Relaxed structures from a DFT study of Si on Al's site in AlF3 (R-3c)

They can include metastable forms and reference structures, such as a clean host or a free molecule. Learned potentials proposed many of the starting structures, and made any amorphous part.

A periodic cell (Al15F48Si, charge +1), relaxed in r2SCAN:
64
Lattice="-4.884 -8.4593 0 -9.768 0 0 -4.884 -2.8198 -8.323" pbc="T T T"
F -14.241 -9.872 -7.287
F -9.374 -9.949 -7.346
F -16.076 -8.106 -7.287
F -11.181 -8.127 -7.293
F -13.63 -7.399 -7.286
F -8.754 -7.423 -7.283
F -11.818 -5.621 -7.287
F -6.903 -5.622 -7.294
F -8.723 -3.872 -7.288
F -13.694 -3.825 -7.343
F -11.211 -3.167 -7.29
F -6.229 -3.143 -7.345
Al -14.649 -8.459 -6.241
Al -9.78 -8.432 -6.223
Al -7.338 -4.256 -6.224
Al -12.178 -4.229 -6.223
F -15.665 -9.527 -5.199
F -10.768 -9.529 -5.211
F -13.215 -8.804 -5.2
F -8.344 -8.823 -5.231
F -15.065 -7.045 -5.2
F -10.208 -7.039 -5.198
F -13.23 -5.275 -5.225
F -8.332 -5.322 -5.198
F -10.757 -4.556 -5.198
F -5.894 -4.566 -5.216
F -12.632 -2.822 -5.216
F -7.717 -2.815 -5.233
Al -14.65 -5.64 -4.163
Al -9.767 -5.639 -4.161
Al -12.208 -1.41 -4.163
Al -7.323 -1.41 -4.163
F -11.813 -8.463 -3.094
F -6.901 -8.457 -3.11
F -13.639 -6.712 -3.109
F -8.776 -6.722 -3.124
F -11.202 -5.956 -3.126
F -6.302 -6.003 -3.1
F -9.325 -4.24 -3.125
F -4.466 -4.235 -3.125
F -11.188 -2.455 -3.094
F -6.316 -2.475 -3.126
F -8.762 -1.75 -3.115
F -3.867 -1.753 -3.127
Al -7.354 -7.05 -2.102
Al -12.194 -7.024 -2.101
Al -9.752 -2.844 -2.102
Al -4.882 -2.82 -2.084
F -13.3 -8.135 -0.983
F -8.319 -8.113 -1.035
F -5.835 -7.455 -0.983
F -10.808 -7.408 -1.038
F -12.631 -5.659 -1.03
F -7.712 -5.659 -1.036
F -10.779 -3.855 -1.043
F -5.901 -3.88 -1.039
F -8.351 -3.152 -1.033
F -3.456 -3.175 -1.039
F -5.289 -1.407 -1.039
F -10.158 -1.331 -0.983
Al -12.208 -4.23 -0.001
Al -7.324 -4.229 -0.001
Si -9.765 -0.001 -0.001
Al -4.881 0 -0.001

A periodic cell (Al15F48Si, charge -1), relaxed in r2SCAN:
64
Lattice="-4.884 -8.4593 0 -9.768 0 0 -4.884 -2.8198 -8.323" pbc="T T T"
Al -12.162 -7.065 -8.303
Al -7.33 -6.997 -8.3
Al -9.8 -2.851 -8.303
Si -4.882 -2.82 -8.212
F -14.275 -9.891 -7.27
F -8.925 -9.511 -7.26
F -11.139 -8.17 -7.304
F -16.079 -8.063 -7.265
F -13.594 -7.416 -7.266
F -6.889 -5.549 -7.311
F -13.526 -4.441 -7.263
F -11.267 -3.181 -7.299
F -8.747 -7.155 -7.199
F -11.576 -5.764 -7.2
F -8.975 -4.014 -7.203
F -6.886 -2.928 -7.224
Al -14.649 -8.459 -6.249
Al -9.706 -8.389 -6.219
Al -12.17 -4.322 -6.22
Al -7.426 -4.204 -6.218
F -15.68 -9.513 -5.217
F -10.76 -9.537 -5.231
F -13.225 -8.827 -5.213
F -15.047 -7.043 -5.212
F -10.233 -7.039 -5.152
F -8.328 -5.352 -5.161
F -10.741 -4.54 -5.151
F -5.892 -4.545 -5.244
F -12.648 -2.832 -5.24
F -8.336 -8.702 -5.066
F -13.131 -5.353 -5.067
F -7.846 -2.883 -5.035
Al -12.197 -9.866 -4.165
Al -4.897 -5.627 -4.172
Al -12.21 -1.429 -4.17
Al -9.765 -5.643 -4.121
F -11.768 -8.415 -3.178
F -6.371 -5.975 -3.191
F -11.174 -2.533 -3.189
F -6.896 -8.497 -3.088
F -13.676 -6.696 -3.083
F -8.781 -6.732 -3.085
F -11.206 -5.948 -3.086
F -9.314 -4.246 -3.085
F -4.487 -4.226 -3.123
F -6.299 -2.458 -3.117
F -3.862 -1.777 -3.125
F -8.735 -1.722 -3.085
Al -7.327 -7.065 -2.072
Al -12.221 -7.035 -2.067
Al -9.751 -2.82 -2.074
Al -4.882 -2.819 -2.081
F -13.152 -8.188 -1.104
F -5.856 -7.283 -1.135
F -5.871 -3.908 -1.054
F -3.44 -3.135 -1.062
F -10.289 -1.436 -1.137
F -5.33 -1.411 -1.064
F -8.366 -8.136 -1.029
F -10.775 -7.385 -1.035
F -12.625 -5.601 -1.023
F -7.751 -5.639 -1.037
F -10.768 -3.897 -1.032
F -8.303 -3.181 -1.029

A periodic cell (Al15F48Si, atomic moments summing to 0.8 μB), relaxed in r2SCAN:
64
Lattice="-4.884 -8.4593 0 -9.768 0 0 -4.884 -2.8198 -8.323" pbc="T T T"
F -14.232 -9.874 -7.28
F -16.083 -8.113 -7.279
F -11.186 -8.132 -7.298
F -13.633 -7.394 -7.28
F -8.759 -7.361 -7.275
F -11.761 -5.658 -7.266
F -6.899 -5.624 -7.298
F -8.784 -3.903 -7.266
F -11.21 -3.163 -7.293
F -9.249 -9.83 -7.243
F -13.653 -3.993 -7.244
F -6.399 -3.095 -7.248
Al -14.65 -8.46 -6.244
Al -9.765 -8.434 -6.226
Al -12.187 -4.244 -6.225
Al -7.346 -4.241 -6.226
F -15.667 -9.522 -5.206
F -10.776 -9.534 -5.211
F -13.221 -8.809 -5.206
F -8.341 -8.767 -5.165
F -15.062 -7.047 -5.205
F -10.218 -7.036 -5.201
F -13.19 -5.313 -5.171
F -8.328 -5.335 -5.2
F -5.885 -4.569 -5.218
F -10.75 -4.549 -5.199
F -12.633 -2.814 -5.216
F -7.768 -2.842 -5.164
Al -14.65 -5.64 -4.163
Al -9.765 -5.639 -4.163
Al -12.207 -1.41 -4.163
Al -7.324 -1.41 -4.163
F -11.763 -8.437 -3.161
F -6.342 -5.966 -3.154
F -11.191 -2.514 -3.161
F -6.899 -8.465 -3.109
F -13.647 -6.71 -3.108
F -8.782 -6.73 -3.126
F -11.203 -5.944 -3.125
F -9.313 -4.244 -3.124
F -4.47 -4.232 -3.12
F -6.311 -2.47 -3.12
F -3.864 -1.757 -3.12
F -8.756 -1.745 -3.113
Al -12.185 -7.038 -2.1
Al -7.345 -7.035 -2.1
Al -9.767 -2.845 -2.1
Al -4.882 -2.819 -2.082
F -13.131 -8.184 -1.078
F -10.747 -7.376 -1.06
F -5.88 -7.285 -1.08
F -7.771 -5.62 -1.06
F -10.773 -3.92 -1.052
F -10.286 -1.451 -1.082
F -8.321 -8.117 -1.033
F -12.632 -5.656 -1.028
F -5.899 -3.884 -1.045
F -3.448 -3.166 -1.047
F -8.346 -3.146 -1.028
F -5.299 -1.405 -1.046
Al -12.208 -4.23 -0.001
Al -7.324 -4.229 -0.001
Si -9.766 0 -0.001
Al -4.881 0 -0.001

A periodic cell (Al37F114Si, charge +1), relaxed in r2SCAN:
152
Lattice="0 0 -12.4844 7.326 9.8692 4.1615 12.21 -1.4099 -4.1615" pbc="T T T"
F 12.606 -0.08 -15.667
Al 12.192 1.441 -14.542
F 13.626 1.036 -13.563
F 6.304 0.345 -13.533
F 11.205 0.332 -13.548
F 8.758 1.061 -13.53
F 11.781 2.831 -13.517
Al 4.887 -0.003 -12.485
Al 9.767 0.001 -12.485
Al 12.209 4.244 -12.47
F 10.781 -1.066 -11.45
F 8.337 -0.357 -11.459
F 3.429 -0.342 -11.452
F 5.292 1.407 -11.451
F 10.193 1.41 -11.453
F 8.336 3.154 -11.451
F 5.895 3.888 -11.453
F 15.707 7.41 -11.455
F 18.187 8.137 -11.505
F 3.45 3.159 -11.448
F 13.217 3.162 -11.44
F 10.779 3.893 -11.434
F 15.666 3.898 -11.439
F 12.632 5.646 -11.432
Al 4.882 2.822 -10.411
Al 9.764 2.819 -10.405
Al 14.649 2.822 -10.402
Al 17.076 7.019 -10.381
Al 12.211 7.052 -10.396
F 2.011 0 -9.387
F 6.903 0.002 -9.373
F 11.793 -0.001 -9.357
F 8.754 1.748 -9.366
F 13.644 1.746 -9.354
F 3.865 1.755 -9.368
F 6.31 2.484 -9.373
F 4.472 4.238 -9.372
F 9.341 4.237 -9.368
F 14.226 4.227 -9.356
F 6.32 6.028 -9.353
F 11.19 5.99 -9.355
F 16.078 5.968 -9.355
F 8.745 6.729 -9.356
F 13.641 6.708 -9.355
F 11.786 8.462 -9.359
F 16.711 8.464 -9.402
F 11.185 2.471 -9.349
Al 2.443 1.41 -8.323
Al 7.313 1.416 -8.337
Al 12.21 1.411 -8.323
Al 4.88 5.639 -8.323
Al 9.766 5.636 -8.322
Al 14.64 5.632 -8.309
F 3.45 0.336 -7.291
F 8.323 0.339 -7.289
F 13.216 0.332 -7.259
F 1.011 1.066 -7.289
F 5.889 1.072 -7.29
F 2.849 2.827 -7.297
F 7.745 2.819 -7.291
F 12.624 2.815 -7.278
F 5.898 4.583 -7.29
F 10.776 4.582 -7.274
F 15.659 4.57 -7.273
F 8.337 5.303 -7.287
F 13.214 5.298 -7.272
F 15.073 7.046 -7.279
F 5.315 7.071 -7.29
F 10.15 7.078 -7.293
F 13.211 8.798 -7.278
F 8.28 8.862 -7.344
F 10.8 1.039 -7.244
Al 9.732 0 -6.265
Al 0 0 -6.242
Al 4.885 0.004 -6.244
Al 7.329 4.23 -6.249
Al 12.208 4.229 -6.235
Al 9.804 8.46 -6.22
Al 14.651 8.456 -6.241
F 6.325 -0.339 -5.207
F 4.463 1.414 -5.205
F 9.387 1.381 -5.191
F 14.221 1.389 -5.194
F 6.322 3.162 -5.212
F 11.2 3.157 -5.197
F 3.877 3.89 -5.212
F 8.76 3.877 -5.211
F 13.638 3.876 -5.195
F 6.912 5.645 -5.207
F 11.791 5.64 -5.193
F 16.687 5.632 -5.188
F 8.735 7.421 -5.24
F 13.647 7.387 -5.195
F 18.525 7.393 -5.196
F 6.32 8.128 -5.226
F 11.213 8.121 -5.194
F 16.087 8.123 -5.194
F 11.257 -0.403 -5.141
Al 4.896 2.828 -4.175
Al 9.77 2.824 -4.162
Al 14.657 2.82 -4.161
Al 7.326 7.048 -4.162
Al 17.093 7.049 -4.162
Al 12.223 7.044 -4.148
F 2.826 -0.004 -3.083
F 7.75 -0.002 -3.126
F 10.792 1.731 -3.129
F 5.895 1.752 -3.13
F 13.216 2.432 -3.131
F 3.458 2.491 -3.129
F 8.346 2.47 -3.129
F 5.31 4.233 -3.128
F 10.196 4.222 -3.116
F 15.064 4.221 -3.112
F 8.351 5.988 -3.136
F 13.226 5.976 -3.111
F 5.892 6.713 -3.13
F 10.782 6.712 -3.118
F 15.671 6.705 -3.116
F 7.743 8.46 -3.128
F 12.634 8.457 -3.111
F 17.525 8.46 -3.098
Al 2.459 1.441 -2.103
Al 7.325 1.407 -2.088
Al 4.887 5.637 -2.083
Al 9.772 5.641 -2.079
Al 14.654 5.637 -2.073
F 6.904 2.814 -1.052
F 8.757 4.567 -1.05
F 1.35 0.322 -0.98
F 3.83 1.05 -1.03
F 3.87 4.561 -1.045
F 13.64 4.572 -1.032
F 6.319 5.298 -1.044
F 11.2 5.306 -1.033
F 16.087 5.301 -1.036
F 9.343 7.05 -1.032
F 14.244 7.053 -1.034
F 11.2 8.816 -1.025
F 16.107 8.802 -1.032
F 8.755 9.526 -1.034
Si 0 0 0
Al 7.327 4.216 -0.014
Al 9.769 8.458 0
Al 14.65 8.463 0
F 7.755 5.629 1.033
F 10.778 7.399 1.045
F 13.232 8.115 1.049
F 5.91 7.424 1.079
F 8.332 8.127 1.064
Al 7.344 7.019 2.058
F 6.931 8.54 3.182

A periodic cell (Al37F114Si, charge -1), relaxed in r2SCAN:
152
Lattice="0 0 -12.4844 7.326 9.8692 4.1615 12.21 -1.4099 -4.1615" pbc="T T T"
Si 12.205 -1.408 -16.572
F 13.037 0.365 -15.592
Al 12.268 1.485 -14.548
F 11.205 0.345 -13.559
F 6.299 0.345 -13.515
F 8.75 1.046 -13.531
F 11.747 2.846 -13.494
F 13.634 1.177 -13.381
Al 4.858 -0.004 -12.478
Al 9.777 -0.004 -12.495
Al 12.209 4.248 -12.48
F 10.191 1.427 -11.463
F 5.89 3.882 -11.451
F 12.64 5.657 -11.456
F 10.79 -1.042 -11.434
F 3.446 -0.384 -11.445
F 8.343 -0.298 -11.399
F 5.272 1.413 -11.439
F 8.334 3.159 -11.448
F 13.224 3.175 -11.443
F 10.777 3.915 -11.433
F 15.668 3.882 -11.443
F 15.427 7.253 -11.369
F 17.537 8.332 -11.399
Al 12.208 -1.409 -10.399
Al 4.865 2.833 -10.403
Al 9.768 2.827 -10.408
Al 14.653 2.812 -10.408
Al 12.202 7.057 -10.409
Al 16.985 7.074 -10.384
F 2.02 -0.012 -9.401
F 6.891 -0.002 -9.354
F 11.793 0.001 -9.365
F 3.855 1.765 -9.368
F 8.75 1.756 -9.37
F 13.634 1.754 -9.369
F 6.302 2.476 -9.368
F 11.208 2.484 -9.386
F 4.471 4.242 -9.352
F 9.348 4.227 -9.36
F 14.218 4.221 -9.362
F 6.319 5.966 -9.37
F 11.21 5.956 -9.391
F 8.778 6.685 -9.377
F 13.63 6.71 -9.362
F 11.779 8.455 -9.363
F 16.077 5.928 -9.334
F 16.564 8.391 -9.192
Al 2.431 1.398 -8.336
Al 7.32 1.414 -8.328
Al 12.198 1.413 -8.326
Al 9.798 5.642 -8.312
Al 14.633 5.632 -8.318
Al 4.89 5.67 -8.316
F 3.463 0.328 -7.301
F 8.32 0.342 -7.287
F 13.22 0.355 -7.296
F 1.024 1.046 -7.276
F 5.891 1.071 -7.285
F 10.732 1.091 -7.337
F 7.738 2.827 -7.289
F 12.639 2.809 -7.281
F 10.784 4.494 -7.309
F 5.909 4.603 -7.276
F 15.637 4.557 -7.271
F 8.374 5.298 -7.267
F 13.198 5.3 -7.293
F 15.054 7.046 -7.279
F 5.267 7.095 -7.292
F 8.465 8.26 -7.278
F 13.225 8.811 -7.283
F 2.886 2.793 -7.246
F 10.416 6.918 -7.207
Al 9.756 -0.003 -6.251
Al 4.887 -0.005 -6.245
Al 7.341 4.24 -6.243
Al 12.205 4.221 -6.248
Al 9.808 8.365 -6.226
Al 14.655 8.467 -6.245
F 11.232 -0.249 -5.316
F 6.31 -0.341 -5.198
F 4.467 1.412 -5.209
F 9.329 1.413 -5.209
F 14.236 1.44 -5.212
F 6.314 3.174 -5.207
F 11.204 3.156 -5.203
F 3.873 3.898 -5.195
F 8.758 3.877 -5.191
F 13.653 3.911 -5.227
F 6.922 5.649 -5.209
F 11.791 5.632 -5.201
F 16.661 5.648 -5.226
F 13.652 7.386 -5.199
F 18.521 7.393 -5.205
F 6.301 8.13 -5.242
F 11.244 8.14 -5.17
F 16.082 8.113 -5.208
F 8.852 7.34 -5.061
Al 4.885 2.821 -4.167
Al 9.782 2.801 -4.156
Al 12.223 7.039 -4.155
Al 17.095 7.04 -4.165
Al 7.317 7.066 -4.178
Al 14.632 2.847 -4.149
F 2.891 0.023 -3.165
F 7.72 -0.032 -3.107
F 5.899 1.753 -3.127
F 10.82 1.765 -3.125
F 3.456 2.487 -3.126
F 8.348 2.451 -3.116
F 5.302 4.23 -3.124
F 10.174 4.229 -3.123
F 15.132 4.273 -3.146
F 8.297 5.975 -3.086
F 13.227 5.96 -3.132
F 5.875 6.706 -3.142
F 10.786 6.698 -3.121
F 15.664 6.722 -3.123
F 12.65 8.445 -3.108
F 7.716 8.46 -3.117
F 17.497 8.455 -3.138
F 13.219 2.731 -3.047
Al 2.439 1.42 -2.086
Al 7.322 1.389 -2.082
Al 4.874 5.639 -2.086
Al 9.755 5.641 -2.087
Al 14.658 5.642 -2.087
F 1.478 0.279 -1.133
F 14.201 7.052 -1.069
F 11.195 8.791 -1.059
F 16.052 8.791 -1.052
F 3.877 1.08 -1.045
F 6.911 2.811 -1.045
F 3.872 4.574 -1.036
F 8.76 4.563 -1.037
F 13.643 4.578 -1.04
F 6.311 5.292 -1.049
F 11.193 5.311 -1.041
F 16.081 5.309 -1.043
F 9.351 7.053 -1.048
F 8.755 9.525 -1.044
Al 7.322 4.224 -0.007
Al 14.637 8.43 0.012
Al 9.772 8.465 -0.003
F 7.751 5.625 1.034
F 5.895 7.34 0.984
F 10.763 7.386 1.04
F 8.345 8.104 1.019
F 13.147 8.152 1.014
F 3.433 3.195 1.056
Al 7.332 7.04 2.069
F 6.817 8.444 2.998

A periodic cell (Al37F114Si, atomic moments summing to 0.8 μB), relaxed in r2SCAN:
152
Lattice="0 0 -12.4844 7.326 9.8692 4.1615 12.21 -1.4099 -4.1615" pbc="T T T"
F 12.718 0.038 -15.562
Al 12.212 1.439 -14.541
F 6.32 0.336 -13.522
F 11.194 0.347 -13.525
F 8.755 1.063 -13.525
F 13.638 1.099 -13.487
F 11.774 2.836 -13.514
Al 4.882 0.002 -12.485
Al 9.764 0 -12.479
Al 12.21 4.241 -12.476
F 10.781 -1.064 -11.443
F 3.444 -0.348 -11.449
F 8.334 -0.334 -11.433
F 5.297 1.409 -11.44
F 10.187 1.413 -11.444
F 3.447 3.162 -11.442
F 8.336 3.154 -11.448
F 13.223 3.167 -11.442
F 5.894 3.885 -11.449
F 10.777 3.898 -11.44
F 15.664 3.893 -11.443
F 12.633 5.647 -11.44
F 15.637 7.376 -11.429
F 18.026 8.177 -11.402
Al 4.878 2.823 -10.405
Al 9.767 2.823 -10.405
Al 14.654 2.822 -10.402
Al 17.068 7.038 -10.38
Al 12.21 7.056 -10.402
F 2.028 0.002 -9.364
F 6.896 0.003 -9.368
F 11.795 0.001 -9.365
F 3.868 1.755 -9.363
F 8.753 1.756 -9.365
F 13.643 1.753 -9.362
F 6.31 2.485 -9.367
F 11.203 2.484 -9.374
F 4.457 4.228 -9.361
F 9.345 4.233 -9.365
F 14.226 4.227 -9.36
F 6.315 5.95 -9.379
F 11.194 5.987 -9.367
F 16.077 5.96 -9.352
F 8.746 6.712 -9.359
F 13.638 6.708 -9.359
F 11.788 8.464 -9.365
F 16.649 8.442 -9.325
Al 2.443 1.413 -8.318
Al 7.316 1.415 -8.331
Al 12.207 1.413 -8.328
Al 4.886 5.64 -8.324
Al 9.769 5.642 -8.322
Al 14.643 5.635 -8.315
F 3.455 0.34 -7.283
F 8.315 0.335 -7.294
F 13.222 0.347 -7.281
F 1.013 1.065 -7.281
F 5.889 1.072 -7.287
F 10.751 1.081 -7.32
F 2.869 2.818 -7.271
F 7.744 2.821 -7.287
F 12.625 2.818 -7.282
F 5.897 4.578 -7.279
F 10.777 4.564 -7.285
F 15.656 4.565 -7.278
F 8.34 5.302 -7.281
F 13.213 5.298 -7.279
F 10.214 7.035 -7.267
F 15.066 7.048 -7.28
F 5.302 7.061 -7.287
F 13.217 8.8 -7.281
F 8.326 8.703 -7.24
Al 9.744 0.016 -6.266
Al 0 0 -6.242
Al 4.886 -0.001 -6.243
Al 7.33 4.232 -6.243
Al 12.205 4.227 -6.241
Al 9.792 8.443 -6.219
Al 14.649 8.46 -6.241
F 6.319 -0.34 -5.203
F 11.208 -0.243 -5.242
F 4.47 1.411 -5.204
F 9.321 1.425 -5.217
F 14.234 1.399 -5.198
F 6.323 3.161 -5.206
F 11.195 3.157 -5.204
F 3.88 3.895 -5.206
F 8.758 3.895 -5.199
F 13.639 3.881 -5.206
F 6.911 5.641 -5.202
F 11.792 5.638 -5.198
F 16.666 5.641 -5.214
F 8.785 7.378 -5.163
F 13.647 7.387 -5.198
F 18.523 7.394 -5.204
F 6.314 8.112 -5.204
F 11.221 8.125 -5.191
F 16.081 8.12 -5.201
Al 4.893 2.825 -4.17
Al 9.767 2.818 -4.162
Al 14.65 2.819 -4.161
Al 7.329 7.047 -4.157
Al 12.22 7.044 -4.153
Al 17.093 7.046 -4.167
F 2.887 0.018 -3.16
F 7.748 -0.005 -3.12
F 10.789 1.747 -3.126
F 5.897 1.752 -3.126
F 3.458 2.5 -3.133
F 8.341 2.473 -3.118
F 13.221 2.508 -3.107
F 5.31 4.232 -3.125
F 10.191 4.226 -3.12
F 15.078 4.231 -3.124
F 8.332 5.975 -3.11
F 13.226 5.975 -3.118
F 5.893 6.707 -3.123
F 10.783 6.704 -3.12
F 15.667 6.705 -3.122
F 7.741 8.459 -3.12
F 12.639 8.456 -3.117
F 17.508 8.457 -3.12
Al 2.468 1.421 -2.105
Al 7.326 1.404 -2.082
Al 4.882 5.638 -2.082
Al 9.769 5.637 -2.08
Al 14.657 5.637 -2.08
F 1.513 0.283 -1.082
F 3.9 1.084 -1.056
F 11.202 8.793 -1.052
F 6.902 2.813 -1.045
F 3.872 4.567 -1.041
F 8.759 4.562 -1.045
F 13.642 4.574 -1.036
F 6.313 5.293 -1.043
F 11.2 5.305 -1.036
F 16.088 5.298 -1.043
F 9.348 7.047 -1.04
F 14.239 7.051 -1.044
F 16.091 8.807 -1.036
F 8.755 9.524 -1.042
Si -0.001 0 0
Al 7.326 4.218 -0.009
Al 9.772 8.46 -0.005
Al 14.653 8.457 0
F 7.762 5.623 1.03
F 5.898 7.359 1.001
F 10.781 7.396 1.04
F 8.342 8.113 1.041
F 13.217 8.123 1.038
Al 7.323 7.02 2.057
F 6.814 8.418 3.078

A periodic cell (Al15F48Si, charge +1), relaxed in HSE06:
64
Lattice="-4.884 -8.4593 0 -9.768 0 0 -4.884 -2.8198 -8.323" pbc="T T T"
F -9.384 -9.953 -7.347
F -14.256 -9.873 -7.287
F -16.07 -8.093 -7.286
F -11.176 -8.117 -7.291
F -13.623 -7.413 -7.288
F -8.75 -7.439 -7.287
F -11.834 -5.62 -7.287
F -6.915 -5.623 -7.293
F -8.715 -3.86 -7.287
F -13.692 -3.813 -7.348
F -11.206 -3.181 -7.293
F -6.221 -3.155 -7.349
Al -14.649 -8.46 -6.242
Al -9.782 -8.431 -6.222
Al -7.339 -4.258 -6.222
Al -12.176 -4.228 -6.222
F -15.672 -9.514 -5.198
F -10.777 -9.518 -5.214
F -13.223 -8.818 -5.2
F -8.352 -8.835 -5.232
F -15.05 -7.045 -5.2
F -10.197 -7.038 -5.199
F -13.24 -5.264 -5.231
F -8.338 -5.312 -5.198
F -10.762 -4.567 -5.2
F -5.899 -4.578 -5.217
F -12.618 -2.821 -5.216
F -7.702 -2.817 -5.233
Al -14.649 -5.64 -4.162
Al -9.767 -5.639 -4.162
Al -12.208 -1.41 -4.163
Al -7.324 -1.41 -4.163
F -11.829 -8.462 -3.093
F -6.914 -8.457 -3.111
F -13.633 -6.703 -3.109
F -8.771 -6.712 -3.125
F -11.195 -5.967 -3.126
F -6.293 -6.015 -3.096
F -9.336 -4.241 -3.125
F -4.482 -4.234 -3.126
F -6.309 -2.462 -3.125
F -11.179 -2.443 -3.094
F -8.753 -1.762 -3.112
F -3.86 -1.765 -3.128
Al -7.356 -7.051 -2.104
Al -12.194 -7.022 -2.102
Al -9.75 -2.847 -2.103
Al -4.882 -2.82 -2.084
F -13.309 -8.127 -0.978
F -8.325 -8.099 -1.032
F -5.84 -7.467 -0.981
F -10.816 -7.419 -1.038
F -12.617 -5.657 -1.031
F -7.698 -5.66 -1.038
F -5.909 -3.865 -1.038
F -10.782 -3.839 -1.037
F -8.356 -3.163 -1.033
F -3.462 -3.186 -1.039
F -5.276 -1.406 -1.039
F -10.144 -1.327 -0.978
Si -14.65 -8.458 -0.001
Al -12.208 -4.23 -0.002
Al -7.324 -4.23 -0.001
Al -4.882 0 -0.001

A periodic cell (Al15F48Si, net moment 1 μB), relaxed in HSE06:
64
Lattice="-4.884 -8.4593 0 -9.768 0 0 -4.884 -2.8198 -8.323" pbc="T T T"
F -14.249 -9.874 -7.279
F -16.076 -8.1 -7.277
F -11.181 -8.124 -7.299
F -13.627 -7.405 -7.28
F -8.747 -7.369 -7.266
F -11.772 -5.659 -7.265
F -6.911 -5.623 -7.299
F -8.779 -3.892 -7.265
F -11.21 -3.175 -7.3
F -9.265 -9.836 -7.246
F -13.65 -3.977 -7.246
F -6.385 -3.108 -7.249
Al -14.65 -8.459 -6.244
Al -9.764 -8.437 -6.228
Al -12.19 -4.243 -6.228
Al -7.344 -4.239 -6.228
F -15.673 -9.509 -5.204
F -10.787 -9.525 -5.219
F -13.228 -8.822 -5.206
F -8.347 -8.777 -5.165
F -15.047 -7.047 -5.204
F -10.205 -7.037 -5.202
F -13.191 -5.298 -5.162
F -8.334 -5.32 -5.2
F -10.757 -4.559 -5.2
F -5.889 -4.581 -5.22
F -12.621 -2.812 -5.219
F -7.755 -2.842 -5.164
Al -14.649 -5.64 -4.163
Al -9.766 -5.64 -4.163
Al -12.208 -1.41 -4.163
Al -7.324 -1.41 -4.162
F -11.776 -8.437 -3.162
F -6.34 -5.982 -3.163
F -11.184 -2.503 -3.162
F -6.91 -8.467 -3.106
F -13.642 -6.698 -3.106
F -8.774 -6.72 -3.125
F -11.197 -5.959 -3.125
F -9.326 -4.242 -3.123
F -4.484 -4.232 -3.121
F -6.304 -2.458 -3.12
F -8.745 -1.754 -3.107
F -3.859 -1.77 -3.121
Al -12.187 -7.04 -2.097
Al -7.342 -7.036 -2.097
Al -9.768 -2.842 -2.097
Al -4.882 -2.82 -2.082
F -13.144 -8.171 -1.077
F -10.752 -7.386 -1.06
F -5.883 -7.302 -1.077
F -7.76 -5.62 -1.061
F -10.785 -3.911 -1.059
F -10.27 -1.445 -1.08
F -8.321 -8.104 -1.025
F -12.62 -5.656 -1.027
F -5.905 -3.874 -1.045
F -8.352 -3.156 -1.026
F -3.455 -3.179 -1.048
F -5.282 -1.405 -1.046
Al -12.208 -4.23 -0.001
Al -7.324 -4.23 -0.001
Si -9.766 0 -0.001
Al -4.882 0 -0.001

A periodic cell (Al15F48Si, charge -1), relaxed in HSE06:
64
Lattice="-4.884 -8.4593 0 -9.768 0 0 -4.884 -2.8198 -8.323" pbc="T T T"
Al -12.161 -7.064 -8.298
Al -7.333 -6.998 -8.297
Al -9.798 -2.853 -8.298
Si -4.883 -2.819 -8.243
F -14.287 -9.892 -7.268
F -8.951 -9.539 -7.253
F -11.133 -8.17 -7.309
F -16.074 -8.052 -7.263
F -13.59 -7.426 -7.266
F -6.895 -5.545 -7.315
F -13.537 -4.404 -7.259
F -11.272 -3.19 -7.31
F -8.744 -7.158 -7.197
F -11.581 -5.768 -7.198
F -8.974 -4.009 -7.2
F -6.843 -2.941 -7.222
Al -14.649 -8.46 -6.249
Al -9.702 -8.396 -6.225
Al -12.179 -4.322 -6.226
Al -7.421 -4.196 -6.223
F -15.684 -9.499 -5.211
F -10.767 -9.533 -5.235
F -13.232 -8.84 -5.212
F -15.031 -7.043 -5.21
F -10.219 -7.041 -5.156
F -8.327 -5.335 -5.159
F -5.895 -4.557 -5.244
F -10.751 -4.549 -5.155
F -12.639 -2.829 -5.243
F -8.343 -8.711 -5.058
F -13.134 -5.337 -5.056
F -7.833 -2.885 -5.028
Al -12.196 -9.865 -4.165
Al -4.897 -5.627 -4.17
Al -12.21 -1.43 -4.169
Al -9.765 -5.642 -4.125
F -11.777 -8.415 -3.179
F -6.367 -5.985 -3.194
F -11.168 -2.526 -3.192
F -6.909 -8.499 -3.083
F -13.672 -6.684 -3.077
F -8.778 -6.723 -3.086
F -11.197 -5.958 -3.086
F -9.324 -4.247 -3.084
F -4.504 -4.226 -3.122
F -6.292 -2.445 -3.116
F -3.855 -1.788 -3.123
F -8.723 -1.732 -3.075
Al -7.329 -7.063 -2.073
Al -12.219 -7.034 -2.069
Al -9.751 -2.821 -2.073
Al -4.882 -2.819 -2.08
F -13.165 -8.174 -1.114
F -5.862 -7.297 -1.14
F -5.882 -3.899 -1.06
F -3.446 -3.148 -1.063
F -10.275 -1.433 -1.141
F -5.314 -1.41 -1.064
F -8.365 -8.124 -1.02
F -10.78 -7.398 -1.036
F -12.616 -5.607 -1.017
F -7.738 -5.636 -1.037
F -10.78 -3.886 -1.035
F -8.312 -3.187 -1.021
